Crystal record: Rb2Pb2Cl3IBr2 (Pmm2)

This crystal was derived from Cs2Pb2Cl3Br3 (P-4m2; itself made from CsPbBr3 by substitution) by rearranging the Cl and Br atoms into a pattern of space group Pmmm, then replacing 33.3% of the Br by I in an ordered pattern, then replacing Cs by Rb.

We optimised the atoms and lattice with plane-wave PBEsol in our DFT code, keeping the symmetry. We then ran the hybrid PBE0 (VASP) on the result. For comparison we relaxed it with the machine-learned potential MACE-MPA-0.

Computing times, on virtual CPUs of a shared Intel Xeon (Granite Rapids) server
Method | k-points | One run
PBEsol (our DFT code) | 4×5×2 | 2.2 min on 1 CPU
r2SCAN (our DFT code) | 4×5×2 | 80 s on 1 CPU
PBE0 (VASP) | 2×3×1 | not given
MACE-MPA-0 | n/a | under 1 s on 1 CPU
One run is the wall time to compute the 10-atom cell from scratch, at fixed geometry with those k-points, plus any analysis of its bands, orbitals and charges, which differs between methods.

A machine-learned potential finds that this structure, once disturbed, distorts and gains at least 39 meV per atom. The PBE0 k-mesh misses a band edge, which was reached by a step of 0.37 eV along the PBEsol bands. Spin-orbit coupling is left out of the properties listed below, though the crystal holds I and Pb. The formation energy's elemental references include the Br2 molecule and the I2 molecule.

Property | PBEsol | PBE0 | MACE-MPA-0
Band gap (eV) | 1.60 | 3.13 | n/a
Formation energy (eV/atom) | −1.371 | n/a | −1.441
Volume per atom (Å³) | 39.17 | n/a | 41.87
Harmonic-mean electron mass (m_e) | 0.231 | n/a | n/a

In PBEsol the gap is direct; the valence edge is mainly Pb s, I p and Cl p; the conduction edge is mainly Pb p.

At 0 K, PBEsol finds it unstable, with imaginary vibration at the zone centre (down to 47i cm⁻¹).

The crystal is orthorhombic (Pmm2). Its primitive cell in extended XYZ format, in Å:
10
Lattice="0 6.0831 0 5.561 0 0 0 0 -11.5795" pbc="T T T"
Cl 0 3.042 -3.124
Cl 2.78 3.042 -11.539
Cl 0 3.042 -9.24
I 2.78 0 -8.269
Br 2.78 0 -2.689
Br 2.78 3.042 -5.717
Rb 0 0 -10.964
Rb 0 0 -4.966
Pb 2.78 3.042 -2.77
Pb 2.78 3.042 -8.731